Relaxed structures: Cr3IrN

In Cr3IrN, a fraction x of the Cr atoms was replaced by Fe. Every composition used one cell of 10 atoms with 6 of these sites, and the atoms and the lattice relaxed.

Cr3IrN (Pm-3m), relaxed in r2SCAN (doubtful: the cells may be in different spin or electronic states, so their differences needn't come from the stated change):
{"group": "Pm-3m", "cell": {"a": 3.787}, "sites": [["Cr", "3c", 0, 0.5, 0.5], ["Ir", "1a", 0, 0, 0], ["N", "1b", 0.5, 0.5, 0.5]]}

Cr3IrN (Pm-3m), relaxed in PBEsol:
{"group": "Pm-3m", "cell": {"a": 3.77}, "sites": [["Cr", "3c", 0, 0.5, 0.5], ["Ir", "1a", 0, 0, 0], ["N", "1b", 0.5, 0.5, 0.5]]}

Cr3IrN (Pm-3m), relaxed in r2SCAN+rVV10 (doubtful: the cells may be in different spin or electronic states, so their differences needn't come from the stated change):
{"group": "Pm-3m", "cell": {"a": 3.778}, "sites": [["Cr", "3c", 0, 0.5, 0.5], ["Ir", "1a", 0, 0, 0], ["N", "1b", 0.5, 0.5, 0.5]]}

Cr3IrN (Pm-3m), relaxed in HSE06:
{"group": "Pm-3m", "cell": {"a": 3.757}, "sites": [["Cr", "3c", 0, 0.5, 0.5], ["Ir", "1a", 0, 0, 0], ["N", "1b", 0.5, 0.5, 0.5]]}

Cr5FeIr2N2 (I4/mmm), spin-polarized, relaxed in PBEsol:
{"group": "I4/mmm", "cell": {"a": 5.334, "c": 7.481}, "sites": [["Cr", "2a", 0, 0, 0], ["Cr", "8f", 0.25, 0.25, 0.25], ["Fe", "2b", 0, 0, 0.5], ["Ir", "4c", 0, 0.5, 0], ["N", "4e", 0, 0, 0.253]]}

Cr5FeIr2N2 (I4/mmm), spin-polarized, relaxed in HSE06 (doubtful):
{"group": "I4/mmm", "cell": {"a": 5.703, "c": 7.994}, "sites": [["Cr", "2a", 0, 0, 0], ["Cr", "8f", 0.25, 0.25, 0.25], ["Fe", "2b", 0, 0, 0.5], ["Ir", "4c", 0, 0.5, 0], ["N", "4e", 0, 0, 0.2528]]}

Cr3Fe3Ir2N2 (Fmmm), spin-polarized, relaxed in PBEsol (doubtful):
{"group": "Fmmm", "cell": {"a": 7.494, "b": 7.498, "c": 7.528}, "sites": [["Cr", "4b", 0, 0, 0.5], ["Cr", "8c", 0, 0.25, 0.25], ["Fe", "4a", 0, 0, 0], ["Fe", "8e", 0.25, 0.25, 0], ["Ir", "8d", 0.25, 0, 0.25], ["N", "8h", 0, 0.246, 0]]}

Cr3Fe3Ir2N2 (Fmmm), spin-polarized, relaxed in r2SCAN+rVV10 (doubtful: the run may have ended in a false, metastable or unconverged electronic or spin state):
{"group": "Fmmm", "cell": {"a": 7.67, "b": 7.805, "c": 7.809}, "sites": [["Cr", "4b", 0, 0, 0.5], ["Cr", "8e", 0.25, 0.25, 0], ["Fe", "4a", 0, 0, 0], ["Fe", "8c", 0, 0.25, 0.25], ["Ir", "8d", 0.25, 0, 0.25], ["N", "8h", 0, 0.2492, 0]]}

Cr3Fe3Ir2N2 (Fmmm), spin-polarized, relaxed in HSE06 (doubtful):
{"group": "Fmmm", "cell": {"a": 7.863, "b": 8.027, "c": 8.031}, "sites": [["Cr", "4a", 0, 0, 0], ["Cr", "8c", 0, 0.25, 0.25], ["Fe", "4b", 0, 0, 0.5], ["Fe", "8d", 0.25, 0, 0.25], ["Ir", "8e", 0.25, 0.25, 0], ["N", "8i", 0, 0, 0.2518]]}

CrFe5Ir2N2 (I4/mmm), spin-polarized, relaxed in PBEsol (doubtful):
{"group": "I4/mmm", "cell": {"a": 5.323, "c": 7.494}, "sites": [["Cr", "2b", 0, 0, 0.5], ["Fe", "2a", 0, 0, 0], ["Fe", "8f", 0.25, 0.25, 0.25], ["Ir", "4c", 0, 0.5, 0], ["N", "4e", 0, 0, 0.2465]]}

Fe3IrN (Pm-3m), spin-polarized, relaxed in r2SCAN (doubtful: two programs disagree under PBEsol):
{"group": "Pm-3m", "cell": {"a": 3.836}, "sites": [["Fe", "3c", 0, 0.5, 0.5], ["Ir", "1a", 0, 0, 0], ["N", "1b", 0.5, 0.5, 0.5]]}

Fe3IrN (Pm-3m), spin-polarized, relaxed in PBEsol (doubtful: two programs disagree under PBEsol):
{"group": "Pm-3m", "cell": {"a": 3.759}, "sites": [["Fe", "3c", 0, 0.5, 0.5], ["Ir", "1a", 0, 0, 0], ["N", "1b", 0.5, 0.5, 0.5]]}

Fe3IrN (Pm-3m), spin-polarized, relaxed in r2SCAN+rVV10:
{"group": "Pm-3m", "cell": {"a": 3.825}, "sites": [["Fe", "3c", 0, 0.5, 0.5], ["Ir", "1a", 0, 0, 0], ["N", "1b", 0.5, 0.5, 0.5]]}
